Relaxed structures: Ti2AgCu

In Ti2AgCu, every Ti atom was replaced by Sc or Nb. Each began in the structure of Ti2AgCu, and the atoms and the lattice relaxed within its symmetry.

Sc2AgCu (P4mm), held on the lattice of Ti2AgCu, relaxed in PBEsol (VASP):
{"group": "P4mm", "cell": {"a": 3.153, "c": 6.079}, "sites": [["Ag", "1b", 0.5, 0.5, 0.1024], ["Cu", "1a", 0, 0, 0.8814], ["Sc", "1a", 0, 0, 0.3566], ["Sc", "1b", 0.5, 0.5, 0.6595]]}
